Hexagonal Mg4Rh2SnGe from first principles

The starting structure is a calculated one from the Open Quantum Materials Database.

We optimised the atoms and lattice with plane-wave r2SCAN in our DFT code, keeping the symmetry. For comparison we relaxed it with PBEsol (our DFT code) and the machine-learned potential PET-OMat-S.

Computing times, on virtual CPUs of a shared AMD EPYC server
Method | k-points | One run
r2SCAN (our DFT code) | 10×10×5 | 72 s on 1 CPU
r2SCAN (VASP) | 10×10×5 | not given
PBEsol (our DFT code) | 10×10×5 | 41 s on 1 CPU
HSE06 (our DFT code) | 10×10×5 | 52 s on 12 CPUs
HISS (our DFT code) | 10×10×5 | 55 s on 12 CPUs
PET-OMat-S | n/a | under 1 s on 1 CPU
One run is the wall time to compute the 8-atom cell from scratch, at fixed geometry with those k-points, plus any analysis of its bands, orbitals and charges, which differs between methods.

The density of states is a broadened average over interpolated bands, and can be 20% or more from the value at the Fermi level itself.

Property | r2SCAN | PBEsol | PET-OMat-S
Formation energy (eV/atom) | −0.471 | −0.459 | −0.449
Volume per atom (Å³) | 18.31 | 18.10 | 18.63
Bulk modulus (GPa) | n/a | 93 | 86
Density of states at E_F (states/eV per atom) | 0.33 | 0.36 | n/a
Shear modulus (GPa) | n/a | 47 | 40
Debye temperature from elasticity (K) | n/a | 363 | 339
Highest phonon at Γ (cm⁻¹) | n/a | 296 | 286

It has no band gap in r2SCAN. It has none in HSE06 or HISS either.

At 0 K, PBEsol finds no imaginary vibration at the zone centre.

The crystal is hexagonal, P-6m2 (No. 187), with a = 4.403 Å, c = 8.726 Å. Its sites are Mg 2i (2/3, 1/3, 0.334), 2g (0, 0, 0.175); Ge 1d (1/3, 2/3, 1/2); Rh 1e (2/3, 1/3, 0), 1b (0, 0, 1/2); Sn 1c (1/3, 2/3, 0).